Relaxed structures: Pb2SeTe

Films of Pb2SeTe with (010) faces were cut to different thicknesses. Each has the bulk's composition, and bare surfaces. Indices refer to the conventional cell of the ordered crystal (Pmc21). On the hexagonal axes of the simpler crystal in which Se and Te aren't told apart, (010) is of the type {10-10}. The in-plane lattice was held at the bulk's, and all atoms relaxed.

Pb2SeTe (Pmc21), relaxed in PBEsol (Quantum ESPRESSO):
{"group": "Pmc2_1", "cell": {"a": 4.336, "b": 7.529, "c": 7.833}, "sites": [["Pb", "2a", 0, 0.0119, 0.9782], ["Pb", "2b", 0.5, 0.4904, 0.9934], ["Se", "2b", 0.5, 0.1696, 0.7742], ["Te", "2a", 0, 0.3334, 0.2543]]}

The (010) surface of Pb2SeTe (Pmc21), 7.5 Å film, relaxed in PBEsol (Quantum ESPRESSO):
8
Lattice="7.8329 0 0 0 4.3362 0 0 0 20.3376" pbc="T T F"
Pb 0.27 0 6.764
Se 1.68 2.168 7.842
Te 5.977 0 8.864
Pb 3.822 2.168 10.043
Pb 7.738 2.168 10.295
Te 2.06 0 11.473
Se 5.597 2.168 12.495
Pb 4.187 0 13.573

The (010) surface of Pb2SeTe (Pmc21), 15.0 Å film, relaxed in PBEsol (Quantum ESPRESSO):
16
Lattice="7.8329 0 0 0 4.3362 0 0 0 27.8614" pbc="T T F"
Pb 0.388 0 6.822
Se 1.752 2.168 7.978
Te 5.934 0 8.75
Pb 3.944 2.168 10.217
Pb 7.698 2.168 10.262
Te 2.012 0 11.382
Se 5.619 2.168 12.738
Pb 3.986 0 13.897
Pb 0.07 0 13.964
Se 1.702 2.168 15.124
Te 5.928 0 16.479
Pb 0.027 2.168 17.645
Pb 3.781 2.168 17.599
Te 2.017 0 19.111
Se 5.669 2.168 19.883
Pb 4.304 0 21.039

The (010) surface of Pb2SeTe (Pmc21), 22.6 Å film, relaxed in PBEsol (Quantum ESPRESSO):
24
Lattice="7.8329 0 0 0 4.3362 0 0 0 35.3853" pbc="T T F"
Pb 0.368 0 6.827
Se 1.744 2.168 7.972
Te 5.905 0 8.753
Pb 3.941 2.168 10.226
Pb 7.692 2.168 10.258
Te 1.986 0 11.387
Se 5.639 2.168 12.731
Pb 4.03 0 13.885
Pb 0.145 0 14.001
Se 1.743 2.168 15.2
Te 5.901 0 16.446
Pb 0.07 2.168 17.632
Pb 3.987 2.168 17.753
Te 1.984 0 18.939
Se 5.66 2.168 20.185
Pb 4.062 0 21.384
Pb 0.114 0 21.5
Se 1.723 2.168 22.654
Te 5.903 0 23.998
Pb 3.775 2.168 25.127
Pb 0.024 2.168 25.159
Te 1.989 0 26.632
Se 5.661 2.168 27.413
Pb 4.285 0 28.558
